Relaxed structures: InTe

Shear strain was applied to InTe between [001] and [100]. The strain is the decrease of the right angle between them, in hundredths of a radian. Only the atoms relaxed in the strained cells.

InTe (I4/mcm), relaxed in PBE (CP2K):
{"group": "I4/mcm", "cell": {"a": 8.646, "c": 7.257}, "sites": [["In", "4a", 0, 0, 0.25], ["In", "4b", 0, 0.5, 0.25], ["Te", "8h", 0.1813, 0.3187, 0.5]]}

InTe (I4/mcm), +2.25% shear strain between [001] and [100], relaxed in r2SCAN (VASP):
{"group": "C2/c", "cell": {"a": 11.101, "b": 8.602, "c": 7.212, "beta": 129.22}, "sites": [["In", "4e", 0, 0.002, 0.75], ["In", "4e", 0, 0.4978, 0.25], ["Te", "8f", 0.1794, 0.3205, 0.6772]]}

InTe (I4/mcm), +2.25% shear strain between [001] and [100], relaxed in PBEsol (VASP):
{"group": "C2/c", "cell": {"a": 10.79, "b": 8.323, "c": 7.055, "beta": 129.53}, "sites": [["In", "4e", 0, 0.0015, 0.75], ["In", "4e", 0, 0.497, 0.25], ["Te", "8f", 0.1881, 0.3118, 0.6865]]}

InTe (I4/mcm), +2.25% shear strain between [001] and [100], relaxed in PBE (CP2K):
{"group": "C2/c", "cell": {"a": 11.16, "b": 8.643, "c": 7.257, "beta": 129.26}, "sites": [["In", "4e", 0, 0.0021, 0.75], ["In", "4e", 0, 0.4972, 0.25], ["Te", "8f", 0.1813, 0.3186, 0.6795]]}

InTe (I4/mcm), +4.5% shear strain between [001] and [100], relaxed in r2SCAN (VASP):
{"group": "C2/c", "cell": {"a": 10.976, "b": 8.602, "c": 7.213, "beta": 128.46}, "sites": [["In", "4e", 0, 0.0012, 0.25], ["In", "4e", 0, 0.4958, 0.25], ["Te", "8f", 0.179, 0.3203, 0.6743]]}

InTe (I4/mcm), +4.5% shear strain between [001] and [100], relaxed in PBEsol (VASP):
{"group": "C2/c", "cell": {"a": 10.669, "b": 8.323, "c": 7.057, "beta": 128.78}, "sites": [["In", "4e", 0, 0.0031, 0.75], ["In", "4e", 0, 0.4936, 0.25], ["Te", "8f", 0.1879, 0.3118, 0.6851]]}

InTe (I4/mcm), +4.5% shear strain between [001] and [100], relaxed in PBE (CP2K):
{"group": "C2/c", "cell": {"a": 11.035, "b": 8.643, "c": 7.258, "beta": 128.5}, "sites": [["In", "4e", 0, 0.0014, 0.25], ["In", "4e", 0, 0.4957, 0.25], ["Te", "8f", 0.1809, 0.3183, 0.6761]]}

InTe (I4/mcm), +6.75% shear strain between [001] and [100], relaxed in r2SCAN (VASP):
{"group": "C2/c", "cell": {"a": 10.852, "b": 8.602, "c": 7.216, "beta": 127.69}, "sites": [["In", "4e", 0, 0.0013, 0.25], ["In", "4e", 0, 0.4934, 0.75], ["Te", "8f", 0.1788, 0.3202, 0.1721]]}

InTe (I4/mcm), +6.75% shear strain between [001] and [100], relaxed in PBEsol (VASP):
{"group": "C2/c", "cell": {"a": 10.548, "b": 8.323, "c": 7.059, "beta": 128.02}, "sites": [["In", "4e", 0, 0.0054, 0.75], ["In", "4e", 0, 0.4901, 0.25], ["Te", "8f", 0.1876, 0.3119, 0.6835]]}

InTe (I4/mcm), +6.75% shear strain between [001] and [100], relaxed in PBE (CP2K):
{"group": "C2/c", "cell": {"a": 10.91, "b": 8.643, "c": 7.261, "beta": 127.74}, "sites": [["In", "4e", 0, 0.0017, 0.75], ["In", "4e", 0, 0.4931, 0.25], ["Te", "8f", 0.1806, 0.3183, 0.674]]}
